Relaxed structures: Mg2TiGeO6

In Mg2TiGeO6, one O atom in 24 (site 2 of 2) was replaced by N or F. All runs used one cell of 40 atoms, in which the atoms and the lattice relaxed.

N substituting for O (site 2 of 2) in Mg2TiGeO6 (R3), 1 in 24, spin-polarized, relaxed in PBE:
40
Lattice="5.06 -2.9132 4.6296 -0.0292 5.8345 4.6664 -5.1278 -2.9187 4.7" pbc="T T T"
Ti -0.014 -0.006 2.032
O 0.636 -1.429 3.432
O -1.573 0.111 3.437
O 0.885 1.262 3.426
Mg 2.51 -1.456 4.292
Mg -2.606 -1.424 4.338
Mg 0.037 2.919 4.304
Mg -0.027 -0.023 4.936
O 1.584 2.849 5.815
O 1.675 -2.735 5.894
O -1.069 -1.534 5.923
O 4.026 -1.539 5.876
O -3.322 -0.127 5.93
O 1.818 -0.112 5.907
O -0.734 4.255 5.9
O -3.423 -2.739 5.952
N -0.852 1.635 6.014
Ti -0.016 -2.898 6.714
Ti 2.477 1.513 6.669
Ti -2.693 1.45 6.755
Ge 2.513 -1.439 7.238
Ge -2.591 -1.478 7.256
Ge -0.147 2.899 7.306
O 0.598 -4.316 8.107
O -1.608 -2.797 8.123
O 0.85 -1.641 8.099
O 3.202 0.039 8.118
O -1.907 0.061 8.09
O 0.94 1.582 8.092
O 3.364 2.749 8.082
O -4.177 1.605 8.152
O -1.769 2.767 8.195
Mg -0.049 -0.006 8.98
Mg -0.1 -2.92 9.637
Mg 2.498 1.448 9.598
Mg -2.579 1.499 9.661
O 1.464 -0.066 10.541
O -0.887 -1.269 10.602
O -0.75 1.35 10.584
Ge -0.123 0.014 11.914

F substituting for O (site 2 of 2) in Mg2TiGeO6 (R3), 1 in 24, spin-polarized, relaxed in PBE:
40
Lattice="5.0778 -2.9284 4.6406 0.009 5.9087 4.6635 -5.0735 -2.9364 4.6309" pbc="T T T"
Ti 0.009 0.046 2.01
O -1.544 0.123 3.407
O 0.893 1.305 3.412
O 0.738 -1.354 3.463
Mg -2.536 -1.467 4.283
Mg 2.596 -1.447 4.323
Mg 0.02 2.96 4.28
Mg 0.047 -0.059 4.917
F -0.829 1.556 5.71
O -3.361 -2.76 5.842
O 1.726 -2.733 5.887
O -1.03 -1.524 5.863
O 4.08 -1.514 5.867
O -3.241 -0.105 5.89
O 1.85 -0.113 5.909
O 1.46 2.867 5.914
O -0.664 4.294 5.926
Ti 0.008 -2.938 6.691
Ti 2.562 1.475 6.722
Ti -2.651 1.485 6.77
Ge 2.524 -1.452 7.23
Ge -2.506 -1.436 7.2
Ge 0.098 3.076 7.317
O -1.598 2.779 7.999
O 0.667 -4.317 8.061
O -1.546 -2.793 8.061
O 0.888 -1.613 8.087
O -1.84 0.064 8.09
O 3.217 0.075 8.096
O -4.092 1.628 8.078
O 0.957 1.636 8.089
O 3.409 2.783 8.095
Mg 0.01 0.034 8.942
Mg 0.016 -2.885 9.58
Mg -2.533 1.467 9.634
Mg 2.542 1.506 9.638
O -0.843 -1.252 10.516
O 1.498 -0.016 10.529
O -0.715 1.415 10.53
Ge -0.019 0.079 11.841
